Relaxed structures: RbKO2

A uniaxial stress strained RbKO2 along [001]. Positive strain is tensile. Indices refer to the conventional cell of the ordered crystal (C2/c). The atoms and the rest of the lattice relaxed, so that the only stress is the imposed one.

RbKO2 (C2/c), relaxed in HSE06 (our DFT code):
{"group": "C2/c", "cell": {"a": 6.933, "b": 7.195, "c": 6.688, "beta": 93.82}, "sites": [["K", "4e", 0, 0.4094, 0.25], ["O", "8f", 0.2467, 0.1666, 0.4349], ["Rb", "4e", 0, 0.0954, 0.75]]}

RbKO2 (C2/c), relaxed in LDA (CP2K):
{"group": "C2/c", "cell": {"a": 6.735, "b": 6.952, "c": 6.499, "beta": 94.52}, "sites": [["K", "4e", 0, 0.4135, 0.25], ["O", "8f", 0.2447, 0.1639, 0.432], ["Rb", "4e", 0, 0.0972, 0.75]]}

RbKO2 (C2/c), +0.75% uniaxial strain along [001], relaxed in HSE06 (our DFT code):
{"group": "C2/c", "cell": {"a": 6.921, "b": 7.173, "c": 6.739, "beta": 93.83}, "sites": [["K", "4e", 0, 0.4093, 0.25], ["O", "8f", 0.2466, 0.1661, 0.4357], ["Rb", "4e", 0, 0.0956, 0.75]]}

RbKO2 (C2/c), +0.75% uniaxial strain along [001], relaxed in PBEsol (our DFT code):
{"group": "C2/c", "cell": {"a": 6.847, "b": 7.076, "c": 6.663, "beta": 93.93}, "sites": [["K", "4e", 0, 0.4106, 0.25], ["O", "8f", 0.2447, 0.1646, 0.4342], ["Rb", "4e", 0, 0.0958, 0.75]]}

RbKO2 (C2/c), +0.75% uniaxial strain along [001], relaxed in r2SCAN (our DFT code):
{"group": "C2/c", "cell": {"a": 6.893, "b": 7.127, "c": 6.704, "beta": 94.08}, "sites": [["K", "4e", 0, 0.4104, 0.25], ["O", "8f", 0.2452, 0.164, 0.4347], ["Rb", "4e", 0, 0.0973, 0.75]]}

RbKO2 (C2/c), +1.5% uniaxial strain along [001], relaxed in HSE06 (our DFT code):
{"group": "C2/c", "cell": {"a": 6.909, "b": 7.152, "c": 6.789, "beta": 93.85}, "sites": [["K", "4e", 0, 0.4092, 0.25], ["O", "8f", 0.2465, 0.1656, 0.4365], ["Rb", "4e", 0, 0.0958, 0.75]]}

RbKO2 (C2/c), +1.5% uniaxial strain along [001], relaxed in PBEsol (our DFT code):
{"group": "C2/c", "cell": {"a": 6.834, "b": 7.054, "c": 6.713, "beta": 93.95}, "sites": [["K", "4e", 0, 0.4106, 0.25], ["O", "8f", 0.2446, 0.1642, 0.4349], ["Rb", "4e", 0, 0.0959, 0.75]]}

RbKO2 (C2/c), +1.5% uniaxial strain along [001], relaxed in r2SCAN (our DFT code):
{"group": "C2/c", "cell": {"a": 6.881, "b": 7.105, "c": 6.754, "beta": 94.08}, "sites": [["K", "4e", 0, 0.4102, 0.25], ["O", "8f", 0.2451, 0.1635, 0.4356], ["Rb", "4e", 0, 0.0976, 0.75]]}

RbKO2 (C2/c), +2.25% uniaxial strain along [001], relaxed in HSE06 (our DFT code):
{"group": "C2/c", "cell": {"a": 6.897, "b": 7.132, "c": 6.839, "beta": 93.87}, "sites": [["K", "4e", 0, 0.4091, 0.25], ["O", "8f", 0.2464, 0.1652, 0.4373], ["Rb", "4e", 0, 0.0959, 0.75]]}

RbKO2 (C2/c), +2.25% uniaxial strain along [001], relaxed in PBEsol (our DFT code):
{"group": "C2/c", "cell": {"a": 6.822, "b": 7.036, "c": 6.762, "beta": 93.93}, "sites": [["K", "4e", 0, 0.4104, 0.25], ["O", "8f", 0.2446, 0.1637, 0.4357], ["Rb", "4e", 0, 0.096, 0.75]]}

RbKO2 (C2/c), +2.25% uniaxial strain along [001], relaxed in r2SCAN (our DFT code):
{"group": "C2/c", "cell": {"a": 6.868, "b": 7.083, "c": 6.803, "beta": 94.08}, "sites": [["K", "4e", 0, 0.41, 0.25], ["O", "8f", 0.245, 0.163, 0.4364], ["Rb", "4e", 0, 0.0979, 0.75]]}

RbKO2 (C2/c), +2.25% uniaxial strain along [001], relaxed in LDA (CP2K):
{"group": "C2/c", "cell": {"a": 6.695, "b": 6.886, "c": 6.645, "beta": 94.48}, "sites": [["K", "4e", 0, 0.413, 0.25], ["O", "8f", 0.2445, 0.1623, 0.4346], ["Rb", "4e", 0, 0.0979, 0.75]]}

RbKO2 (C2/c), +2.25% uniaxial strain along [001], other dimensions held, relaxed in HSE06 (our DFT code):
{"group": "C2/c", "cell": {"a": 6.934, "b": 7.194, "c": 6.839, "beta": 93.93}, "sites": [["K", "4e", 0, 0.4084, 0.25], ["O", "8f", 0.2464, 0.166, 0.4369], ["Rb", "4e", 0, 0.0957, 0.75]]}

RbKO2 (C2/c), +2.25% uniaxial strain along [001], other dimensions held, relaxed in PBEsol (our DFT code):
{"group": "C2/c", "cell": {"a": 6.86, "b": 7.098, "c": 6.762, "beta": 94.01}, "sites": [["K", "4e", 0, 0.4098, 0.25], ["O", "8f", 0.2445, 0.1646, 0.4354], ["Rb", "4e", 0, 0.0957, 0.75]]}

RbKO2 (C2/c), +2.25% uniaxial strain along [001], other dimensions held, relaxed in r2SCAN (our DFT code):
{"group": "C2/c", "cell": {"a": 6.907, "b": 7.15, "c": 6.804, "beta": 94.16}, "sites": [["K", "4e", 0, 0.4095, 0.25], ["O", "8f", 0.245, 0.164, 0.436], ["Rb", "4e", 0, 0.0973, 0.75]]}
